Relaxed structures: In3Ga2AlN6

One point defect at a time was put into In3Ga2AlN6: In-on-Ga antisite (site 2 of 2); Ga-on-In antisite (site 2 of 3); Ga interstitial. The perfect cell has 36 atoms. Its lattice was held, and the atoms relaxed.

A neutral In-on-Ga antisite (site 2 of 2) in In3Ga2AlN6 (Cm), 36-atom cell, relaxed in r2SCAN:
36
Lattice="6.1514 -5.0025 0.0039 6.1514 5.0025 0.0039 -2.0771 0 7.7216" pbc="T T T"
Ga 9.421 -1.668 0.472
Ga 3.267 -0.004 0.5
Ga 9.419 1.672 0.504
Al 6.64 -3.333 0.841
Al 6.64 -0.002 0.841
Al 6.65 3.335 0.864
N 7.577 -1.668 1.249
N 1.442 0.002 1.389
N 7.594 1.665 1.393
N 4.886 -3.323 1.606
N 4.886 -0.012 1.606
N 4.871 3.335 1.616
In 4.627 -1.668 2.905
In 10.86 0.02 2.905
In 4.709 1.648 2.901
In 7.966 -1.668 3.353
Ga 1.8 -0.028 3.35
Ga 7.951 1.696 3.354
N 2.72 -1.668 3.902
N 8.978 0.135 3.948
N 2.826 1.533 3.944
N 0.131 0.001 4.316
N 6.282 1.667 4.32
N 6.127 -1.668 4.392
In 6.044 -3.36 5.628
In 6.044 0.025 5.628
In 6.068 3.335 5.601
In 3.138 -1.668 6.058
In 9.287 0.01 6.093
In 3.136 1.658 6.089
N 4.251 -3.337 6.728
N 4.251 0.002 6.728
N 4.269 3.335 6.726
N 1.31 -1.668 7.196
N 7.464 0.008 7.201
N 1.312 1.659 7.197

A neutral In-on-Ga antisite (site 2 of 2) in In3Ga2AlN6 (Cm), 36-atom cell, relaxed in PBEsol:
36
Lattice="6.1491 -4.9994 0.0012 6.1491 4.9994 0.0012 -2.0797 0 7.7072" pbc="T T T"
Ga 9.418 -1.666 0.467
Ga 3.265 -0.004 0.497
Ga 9.414 1.67 0.499
Al 6.641 -3.332 0.839
Al 6.641 -0.001 0.839
Al 6.65 3.333 0.861
N 7.578 -1.666 1.244
N 1.446 0.002 1.386
N 7.595 1.664 1.387
N 4.882 -3.321 1.603
N 4.882 -0.012 1.603
N 4.868 3.333 1.612
In 4.625 -1.666 2.9
In 10.853 0.019 2.897
In 4.704 1.647 2.896
In 7.963 -1.666 3.345
Ga 1.801 -0.028 3.344
Ga 7.95 1.694 3.346
N 2.721 -1.666 3.895
N 8.974 0.132 3.937
N 2.825 1.534 3.935
N 0.129 0.001 4.307
N 6.279 1.666 4.309
N 6.126 -1.666 4.38
In 6.036 -3.358 5.612
In 6.036 0.025 5.612
In 6.059 3.333 5.586
In 3.13 -1.666 6.045
In 9.278 0.01 6.076
In 3.129 1.657 6.075
N 4.244 -3.335 6.708
N 4.244 0.002 6.708
N 4.261 3.333 6.705
N 1.305 -1.666 7.179
N 7.456 0.008 7.18
N 1.307 1.658 7.179

A neutral Ga-on-In antisite (site 2 of 3) in In3Ga2AlN6 (Cm), 36-atom cell, relaxed in r2SCAN:
36
Lattice="6.1514 -5.0025 0.0039 6.1514 5.0025 0.0039 -2.0771 0 7.7216" pbc="T T T"
Ga 9.449 -1.654 0.48
Ga 3.268 0 0.492
Ga 9.449 1.654 0.48
Al 6.637 -3.361 0.851
Al 6.655 0 0.858
Al 6.637 3.361 0.851
N 7.614 -1.659 1.382
N 1.45 0 1.382
N 7.614 1.659 1.382
N 4.88 -3.348 1.629
N 4.886 0 1.601
N 4.88 3.348 1.629
In 4.668 -1.665 2.903
In 4.668 1.665 2.903
In 10.787 0 2.959
Ga 1.789 0 3.343
Ga 7.952 -1.665 3.379
Ga 7.952 1.665 3.379
N 2.739 -1.663 3.896
N 2.739 1.663 3.896
N 8.899 0 4.072
N 6.257 -1.68 4.318
N 0.121 0 4.308
N 6.257 1.68 4.318
In 6.027 -3.352 5.607
In 6.121 0 5.598
In 6.027 3.352 5.607
In 3.136 -1.686 6.06
Ga 9.296 0 6.124
In 3.136 1.686 6.06
N 4.182 -3.449 6.693
N 4.293 0 6.711
N 4.182 3.449 6.693
N 7.598 0 7.129
N 1.3 -1.668 7.185
N 1.3 1.668 7.185

A neutral Ga-on-In antisite (site 2 of 3) in In3Ga2AlN6 (Cm), 36-atom cell, relaxed in PBEsol:
36
Lattice="6.1491 -4.9994 0.0012 6.1491 4.9994 0.0012 -2.0797 0 7.7072" pbc="T T T"
Ga 9.444 -1.652 0.474
Ga 3.265 0 0.489
Ga 9.444 1.652 0.474
Al 6.639 -3.357 0.847
Al 6.639 3.357 0.847
Al 6.654 0 0.857
N 7.615 -1.659 1.376
N 1.453 0 1.379
N 7.615 1.659 1.376
N 4.877 -3.346 1.626
N 4.881 0 1.6
N 4.877 3.346 1.626
In 4.664 -1.664 2.899
In 10.783 0 2.95
In 4.664 1.664 2.899
Ga 1.79 0 3.338
Ga 7.951 -1.663 3.37
Ga 7.951 1.663 3.37
N 2.739 -1.662 3.889
N 2.739 1.662 3.889
N 8.896 0 4.058
N 6.255 -1.678 4.308
N 0.12 0 4.3
N 6.255 1.678 4.308
In 6.019 -3.349 5.592
In 6.109 0 5.584
In 6.019 3.349 5.592
In 3.129 -1.685 6.047
In 3.129 1.685 6.047
Ga 9.287 0 6.1
N 4.175 -3.446 6.673
N 4.284 0 6.692
N 4.175 3.446 6.673
N 7.59 0 7.109
N 1.295 -1.667 7.168
N 1.295 1.667 7.168

A neutral Ga interstitial in In3Ga2AlN6 (Cm), 36-atom cell, relaxed in r2SCAN:
37
Lattice="6.1514 -5.0025 0.0039 6.1514 5.0025 0.0039 -2.0771 0 7.7216" pbc="T T T"
Ga 3.24 -0.022 0.504
Ga 9.391 1.69 0.508
Ga 9.42 -1.668 0.551
Al 6.677 -3.319 0.831
Al 6.677 -0.016 0.831
Al 6.697 3.335 0.942
N 7.571 -1.668 1.331
N 1.445 0.012 1.407
N 7.596 1.655 1.411
N 4.906 -3.297 1.549
N 4.906 -0.038 1.549
N 4.911 3.335 1.593
In 10.979 0.073 2.838
In 4.827 1.594 2.834
In 4.613 -1.668 2.881
Ga 7.721 -1.668 3.226
Ga 1.835 0.008 3.343
Ga 7.986 1.66 3.347
N 8.87 -0.037 3.829
N 2.719 1.705 3.826
N 2.733 -1.668 3.889
N 6.184 -1.668 4.3
N 0.212 0.052 4.319
N 6.363 1.615 4.323
Ga 3.755 3.335 4.392
In 6.097 -3.325 5.602
In 6.097 -0.01 5.602
In 6.109 3.335 5.57
In 3.134 -1.668 6.05
In 9.276 0.039 6.293
In 3.124 1.629 6.289
N 4.302 -3.307 6.713
N 4.302 -0.028 6.713
N 4.338 3.335 6.85
N 1.315 -1.668 7.193
N 7.411 -0.001 7.266
N 1.26 1.669 7.262

A neutral Ga interstitial in In3Ga2AlN6 (Cm), 36-atom cell, relaxed in PBEsol:
37
Lattice="6.1491 -4.9994 0.0012 6.1491 4.9994 0.0012 -2.0797 0 7.7072" pbc="T T T"
Ga 9.415 -1.666 0.538
Ga 3.236 -0.02 0.505
Ga 9.385 1.687 0.507
Al 6.681 -3.316 0.834
Al 6.681 -0.017 0.834
Al 6.686 3.333 0.912
N 7.582 -1.666 1.342
N 1.442 0.009 1.398
N 7.591 1.658 1.399
N 4.902 -3.289 1.543
N 4.902 -0.044 1.543
N 4.905 3.333 1.581
In 10.965 0.078 2.82
In 4.816 1.589 2.818
In 4.615 -1.666 2.882
Ga 7.746 -1.666 3.243
Ga 1.831 0 3.337
Ga 7.98 1.666 3.338
N 2.732 -1.666 3.884
N 8.872 -0.021 3.857
N 2.723 1.688 3.856
N 6.189 -1.666 4.293
N 0.199 0.045 4.306
N 6.348 1.621 4.308
Ga 3.814 3.333 4.398
In 6.082 -3.327 5.582
In 6.082 -0.006 5.582
In 6.132 3.333 5.565
In 3.131 -1.666 6.039
In 9.248 0.069 6.253
In 3.099 1.597 6.251
N 4.299 -3.3 6.699
N 4.299 -0.033 6.699
N 4.297 3.333 6.784
N 1.314 -1.666 7.188
N 7.398 0.001 7.243
N 1.249 1.666 7.241
